Relaxed structures: SnSi3

One point defect at a time was put into SnSi3: Si vacancy (next to 2 Si and 2 Sn); Sn-on-Si antisite (next to 2 Si and 2 Sn); Sn-on-Si antisite (next to 4 Si). The perfect cell has 32 atoms. Its lattice was held, and the atoms relaxed.

A neutral Si vacancy (next to 2 Si and 2 Sn) in SnSi3 (P-4m2), 32-atom cell, spin-polarized, relaxed in PBEsol (VASP):
{"group": "Fmm2", "cell": {"a": 16.107, "b": 16.107, "c": 11.463}, "sites": [["Si", "4a", 0, 0, 0.2597], ["Si", "8b", 0.25, 0.25, 0.264], ["Si", "8c", 0, 0.124, 0.3734], ["Si", "8c", 0, 0.1268, 0.8696], ["Si", "8c", 0, 0.2489, 0.262], ["Si", "8d", 0.2381, 0, 0.7608], ["Si", "16e", 0.1233, 0.1253, 0.985], ["Si", "16e", 0.1233, 0.1211, 0.4887], ["Si", "16e", 0.2493, 0.1237, 0.8763], ["Sn", "8d", 0.0965, 0, 0.6375], ["Sn", "8d", 0.1305, 0, 0.1238], ["Sn", "16e", 0.1249, 0.2484, 0.624]]}

A neutral Sn-on-Si antisite (next to 2 Si and 2 Sn) in SnSi3 (P-4m2), 32-atom cell, relaxed in PBEsol (VASP):
{"group": "Fmm2", "cell": {"a": 16.107, "b": 16.107, "c": 11.463}, "sites": [["Si", "4a", 0, 0, 0.2628], ["Si", "8b", 0.25, 0.25, 0.2631], ["Si", "8c", 0, 0.1235, 0.3747], ["Si", "8c", 0, 0.1342, 0.8829], ["Si", "8c", 0, 0.2469, 0.2624], ["Si", "8d", 0.2479, 0, 0.2623], ["Si", "16e", 0.1259, 0.1263, 0.4852], ["Si", "16e", 0.126, 0.1267, 0.9898], ["Si", "16e", 0.2496, 0.1256, 0.8739], ["Sn", "4a", 0, 0, 0.7626], ["Sn", "8d", 0.1236, 0, 0.1245], ["Sn", "8d", 0.133, 0, 0.6165], ["Sn", "16e", 0.1258, 0.249, 0.6266]]}

A neutral Sn-on-Si antisite (next to 4 Si) in SnSi3 (P-4m2), 32-atom cell, relaxed in PBEsol (VASP):
{"group": "I-42m", "cell": {"a": 11.389, "c": 11.463}, "sites": [["Si", "2a", 0, 0, 0], ["Si", "4c", 0, 0.5, 0], ["Si", "8i", 0.123, 0.123, 0.8866], ["Si", "8i", 0.1349, 0.1349, 0.3792], ["Si", "8i", 0.2463, 0.2463, 0.9995], ["Si", "16j", 0.1243, 0.3753, 0.6109], ["Sn", "2b", 0, 0, 0.5], ["Sn", "16j", 0.0004, 0.2529, 0.7518]]}
